Relaxed structures: CdZn7S7Se

One point defect at a time was put into CdZn7S7Se: S interstitial; Cd interstitial; H interstitial. The perfect cell has 32 atoms. Its lattice was held, and the atoms relaxed.

CdZn7S7Se (Pm), relaxed in r2SCAN:
{"group": "Pm", "cell": {"a": 6.712, "b": 3.857, "c": 12.739, "beta": 90.13}, "sites": [["Cd", "1a", 0.5117, 0, 0.5103], ["S", "1a", 0.1654, 0, 0.9386], ["S", "1a", 0.4991, 0, 0.7057], ["S", "1a", 0.5038, 0, 0.1818], ["S", "1a", 0.8497, 0, 0.4313], ["S", "1b", 0.6687, 0.5, 0.9413], ["S", "1b", 0.996, 0.5, 0.688], ["S", "1b", 0.9982, 0.5, 0.1827], ["Se", "1b", 0.3171, 0.5, 0.4262], ["Zn", "1a", 0.1603, 0, 0.7536], ["Zn", "1a", 0.5003, 0, 0.9982], ["Zn", "1a", 0.8359, 0, 0.246], ["Zn", "1b", 0.3328, 0.5, 0.2361], ["Zn", "1b", 0.6703, 0.5, 0.7587], ["Zn", "1b", 0.9908, 0.5, 0.502], ["Zn", "1b", 0, 0.5, 0.9997]]}

CdZn7S7Se (Pm), relaxed in r2SCAN+D3(BJ)-ATM:
{"group": "Pm", "cell": {"a": 6.688, "b": 3.844, "c": 12.685, "beta": 90.16}, "sites": [["Cd", "1b", 0.5121, 0.5, 0.5105], ["S", "1a", 0.6687, 0, 0.9414], ["S", "1a", 0.9958, 0, 0.688], ["S", "1a", 0.9982, 0, 0.1827], ["S", "1b", 0.1653, 0.5, 0.9386], ["S", "1b", 0.4989, 0.5, 0.7059], ["S", "1b", 0.5039, 0.5, 0.1818], ["S", "1b", 0.8498, 0.5, 0.4311], ["Se", "1a", 0.3173, 0, 0.4261], ["Zn", "1a", 0, 0, 0.9997], ["Zn", "1a", 0.3329, 0, 0.2359], ["Zn", "1a", 0.6704, 0, 0.7587], ["Zn", "1a", 0.9907, 0, 0.502], ["Zn", "1b", 0.1599, 0.5, 0.7535], ["Zn", "1b", 0.5002, 0.5, 0.998], ["Zn", "1b", 0.8358, 0.5, 0.2459]]}

A neutral S interstitial in CdZn7S7Se (Pm), 32-atom cell, relaxed in r2SCAN:
33
Lattice="0 -7.7145 0 -6.7123 3.8572 0.0079 0.0148 3.8572 -12.7394" pbc="T T T"
Zn -3.253 1.931 -12.705
S -3.276 -1.922 -10.63
S -6.577 -0.083 -10.5
S -6.581 3.968 -10.496
S -3.24 1.937 -10.367
Zn -0.82 -1.909 -10.054
Zn -4.348 -0.053 -9.777
Zn -4.349 3.924 -9.771
Zn -1.028 1.949 -9.576
S -1.954 -1.991 -8.158
Se -4.698 0.061 -7.346
Se -4.723 3.801 -7.344
S -1.032 1.932 -7.211
S -1.098 -1.943 -6.278
Cd -3.32 1.943 -6.271
Zn -0.04 -3.977 -6.17
Zn -0.07 0.107 -6.177
Cd -3.753 -1.929 -6.046
S -6.647 -0.074 -3.822
S -3.296 1.926 -3.78
S -6.652 3.918 -3.828
S -3.364 -1.934 -3.609
Zn -5.57 1.924 -3.188
Zn -2.161 -3.86 -3.071
Zn -2.164 -0.005 -3.072
Zn -5.573 -1.936 -2.911
S -5.545 1.93 -0.876
S -2.164 -3.842 -0.755
S -2.163 -0.014 -0.757
S -5.534 -1.926 -0.622
Zn -3.325 1.928 -0.171
Zn -6.649 0.054 -0.054
Zn -6.647 3.806 -0.056

A neutral S interstitial in CdZn7S7Se (Pm), 32-atom cell, relaxed in PBEsol:
33
Lattice="0 -7.6693 0 -6.6698 3.8346 0.0079 0.0148 3.8346 -12.6453" pbc="T T T"
Zn -3.232 1.92 -12.613
S -3.233 -1.906 -10.549
S -6.52 -0.077 -10.417
S -6.525 3.961 -10.41
S -3.211 1.931 -10.289
Zn -0.789 -1.885 -9.97
Zn -4.304 -0.051 -9.707
Zn -4.303 3.908 -9.699
Zn -1.015 1.952 -9.503
S -1.986 -2.015 -8.124
Se -4.65 0.065 -7.29
Se -4.696 3.768 -7.29
S -1.017 1.926 -7.161
S -1.133 -1.939 -6.229
Cd -3.282 1.937 -6.219
Zn -0.037 -3.941 -6.13
Zn -0.088 0.092 -6.141
Cd -3.759 -1.926 -5.983
S -6.608 -0.074 -3.797
S -3.277 1.914 -3.751
S -6.617 3.889 -3.807
S -3.351 -1.926 -3.571
Zn -5.54 1.911 -3.172
Zn -2.148 -3.838 -3.053
Zn -2.154 -0.008 -3.056
Zn -5.55 -1.929 -2.887
S -5.508 1.919 -0.871
S -2.147 -0.016 -0.752
S -2.149 -3.818 -0.748
S -5.501 -1.913 -0.608
Zn -3.3 1.915 -0.177
Zn -6.607 0.056 -0.051
Zn -6.604 3.784 -0.055

A neutral Cd interstitial in CdZn7S7Se (Pm), 32-atom cell, relaxed in r2SCAN:
33
Lattice="0 -7.7145 0 -6.7123 3.8572 0.0079 0.0148 3.8572 -12.7394" pbc="T T T"
S -6.62 3.857 -10.621
S -3.382 -1.941 -10.538
S -3.382 1.941 -10.538
S -0.066 -3.857 -10.402
Zn -4.46 3.857 -9.875
Zn -4.539 0 -9.773
Zn -1.1 -1.867 -9.737
Zn -1.1 1.867 -9.737
Cd -2.192 0 -8.296
Se -4.612 3.857 -7.426
Se -4.7 0 -7.206
S -0.923 -2.043 -7.028
S -0.923 2.043 -7.028
Zn -0.01 0 -6.278
Cd -3.308 -2.008 -6.233
Cd -3.308 2.008 -6.233
Zn -0.062 -3.857 -5.961
S -6.704 3.857 -3.941
S -3.346 -1.936 -3.752
S -3.346 1.936 -3.752
S -6.691 0 -3.7
Zn -5.592 -1.98 -3.101
Zn -2.193 0 -3.109
Zn -5.592 1.98 -3.101
Zn -2.228 -3.857 -3.04
S -5.602 -1.98 -0.792
S -2.226 0 -0.793
S -5.602 1.98 -0.792
S -2.225 -3.857 -0.745
Zn -6.663 0 -0.162
Zn -3.369 -1.922 -0.099
Zn -3.369 1.922 -0.099
Zn -0.031 0 0

A neutral Cd interstitial in CdZn7S7Se (Pm), 32-atom cell, relaxed in PBEsol:
33
Lattice="0 -7.6693 0 -6.6698 3.8346 0.0079 0.0148 3.8346 -12.6453" pbc="T T T"
S -6.599 3.835 -10.498
S -3.33 -1.936 -10.447
S -3.33 1.936 -10.447
S -0.038 -3.835 -10.337
Zn -4.429 3.835 -9.806
Zn -4.489 0 -9.708
Zn -1.068 -1.889 -9.611
Zn -1.068 1.889 -9.611
Cd -2.221 0 -8.231
Se -4.576 3.835 -7.37
Se -4.719 0 -7.149
S -0.918 -2.041 -7.021
S -0.918 2.041 -7.021
Zn -0.023 0 -6.265
Cd -3.291 -1.975 -6.205
Cd -3.291 1.975 -6.205
Zn -0.097 -3.835 -5.893
S 0.004 0 -3.943
S -3.326 -1.924 -3.74
S -6.659 0 -3.653
S -3.326 1.924 -3.74
Zn -5.557 -1.972 -3.084
Zn -2.18 0 -3.099
Zn -5.557 1.972 -3.084
Zn -2.228 -3.835 -3.017
S -5.561 -1.96 -0.782
S -2.204 0 -0.796
S -5.561 1.96 -0.782
S -2.214 -3.835 -0.733
Zn -3.339 -1.904 -0.091
Zn -6.629 0 -0.132
Zn -3.339 1.904 -0.091
Zn -0.021 0 -0.013

A neutral Cd interstitial in CdZn7S7Se (Pm), 32-atom cell, relaxed in r2SCAN+D3(BJ)-ATM:
33
Lattice="0 -7.6878 0 -6.6883 3.8439 0.0092 0.0173 3.8439 -12.6851" pbc="T T T"
Zn -0.012 3.844 -12.684
S -6.597 3.844 -10.564
S -3.358 -1.936 -10.489
S -3.358 1.936 -10.489
S -0.06 -3.844 -10.356
Zn -4.439 3.844 -9.84
Zn -1.085 -1.867 -9.674
Zn -4.518 0 -9.736
Zn -1.085 1.867 -9.674
Cd -2.199 0 -8.259
Se -4.596 3.844 -7.401
Se -4.696 0 -7.172
S -0.919 -2.042 -7.01
S -0.919 2.042 -7.01
Zn -0.012 0 -6.264
Cd -3.298 -2 -6.209
Cd -3.298 2 -6.209
Zn -0.068 -3.844 -5.927
S -6.681 3.844 -3.933
S -3.333 -1.929 -3.737
S -6.668 0 -3.676
S -3.333 1.929 -3.737
Zn -5.571 -1.975 -3.087
Zn -2.183 0 -3.1
Zn -5.571 1.975 -3.087
Zn -2.221 -3.844 -3.026
S -5.581 -1.973 -0.786
S -2.216 0 -0.792
S -5.581 1.973 -0.786
S -2.217 -3.844 -0.739
Zn -6.64 0 -0.155
Zn -3.354 -1.914 -0.097
Zn -3.354 1.914 -0.097

A neutral H interstitial in CdZn7S7Se (Pm), 32-atom cell, relaxed in r2SCAN:
33
Lattice="0 -7.7145 0 -6.7123 3.8572 0.0079 0.0148 3.8572 -12.7394" pbc="T T T"
Zn 0.003 -0.049 -12.709
Zn 0.003 3.817 -12.708
Zn -3.35 5.741 -12.727
S -0.017 -3.893 -10.378
S -3.318 -1.972 -10.382
S -0.016 -0.053 -10.378
S -3.318 1.885 -10.401
Zn -4.475 -0.05 -9.767
Zn -4.475 3.821 -9.768
Zn -1.093 1.884 -9.597
Zn -1.091 -1.973 -9.529
H -5.031 1.89 -7.768
Se -4.643 0.126 -7.328
Se -4.643 3.642 -7.328
S -1.144 -1.973 -7.176
S -0.928 1.884 -7.232
Zn -0.115 -3.859 -6.288
Zn -0.116 -0.087 -6.287
Cd -3.498 -1.972 -6.227
Cd -3.1 1.884 -6.087
S -0.028 -3.906 -3.933
S -0.028 -0.042 -3.932
S -3.359 -1.974 -3.704
S -3.367 1.883 -3.649
Zn -5.625 -1.974 -3.09
Zn -5.659 1.883 -3.086
Zn -2.21 -3.887 -3.02
Zn -2.209 -0.061 -3.021
S -2.232 -3.903 -0.7
S -5.611 -1.973 -0.736
S -2.232 -0.044 -0.7
S -5.615 1.884 -0.73
Zn -3.362 -1.973 0.001

A neutral H interstitial in CdZn7S7Se (Pm), 32-atom cell, relaxed in PBEsol:
33
Lattice="0 -7.6693 0 -6.6698 3.8346 0.0079 0.0148 3.8346 -12.6453" pbc="T T T"
Zn 0.004 -0.048 -12.616
Zn 0.004 3.794 -12.616
Zn -3.326 5.708 -12.633
S -0.013 -3.872 -10.299
S -3.286 -1.961 -10.303
S -0.013 -0.051 -10.299
S -3.294 1.873 -10.32
Zn -4.441 -0.053 -9.7
Zn -4.441 3.799 -9.7
Zn -1.073 -1.962 -9.457
Zn -1.084 1.873 -9.523
H -5.038 1.874 -7.72
Se -4.621 0.124 -7.274
Se -4.62 3.623 -7.274
S -0.92 1.873 -7.175
S -1.134 -1.962 -7.121
Zn -0.122 -3.838 -6.229
Cd -3.47 -1.961 -6.184
Zn -0.122 -0.085 -6.229
Cd -3.087 1.874 -6.053
S -0.026 -3.883 -3.897
S -0.026 -0.041 -3.897
S -3.339 -1.962 -3.682
S -3.343 1.873 -3.63
Zn -5.589 -1.962 -3.067
Zn -5.619 1.873 -3.065
Zn -2.196 -3.864 -3.003
Zn -2.196 -0.06 -3.004
S -2.218 -3.88 -0.696
S -5.574 -1.962 -0.728
S -2.218 -0.043 -0.696
S -5.576 1.873 -0.723
Zn -3.34 -1.962 0

A neutral H interstitial in CdZn7S7Se (Pm), 32-atom cell, relaxed in r2SCAN+D3(BJ)-ATM:
33
Lattice="0 -7.6878 0 -6.6883 3.8439 0.0092 0.0173 3.8439 -12.6851" pbc="T T T"
Zn 0.006 -0.049 -12.654
Zn 0.006 3.804 -12.654
Zn -3.335 5.721 -12.673
S -3.303 1.878 -10.354
S -0.014 -3.88 -10.332
S -3.301 -1.966 -10.336
S -0.014 -0.053 -10.332
Zn -4.455 -0.052 -9.726
Zn -4.455 3.807 -9.727
Zn -1.087 1.878 -9.556
Zn -1.082 -1.966 -9.487
H -5.02 1.878 -7.745
Se -4.626 0.123 -7.296
Se -4.625 3.632 -7.296
S -0.921 1.878 -7.203
S -1.141 -1.966 -7.144
Zn -0.116 -3.845 -6.259
Zn -0.115 -0.087 -6.259
Cd -3.486 -1.966 -6.196
Cd -3.089 1.877 -6.062
S -0.027 -3.893 -3.915
S -0.027 -0.04 -3.915
S -3.347 -1.967 -3.684
S -3.356 1.877 -3.632
Zn -5.606 -1.967 -3.075
Zn -5.639 1.878 -3.072
Zn -2.199 -3.874 -3.008
Zn -2.2 -0.059 -3.008
S -2.223 -3.89 -0.696
S -5.591 -1.966 -0.731
S -2.223 -0.043 -0.696
S -5.595 1.878 -0.724
Zn -3.35 -1.966 0
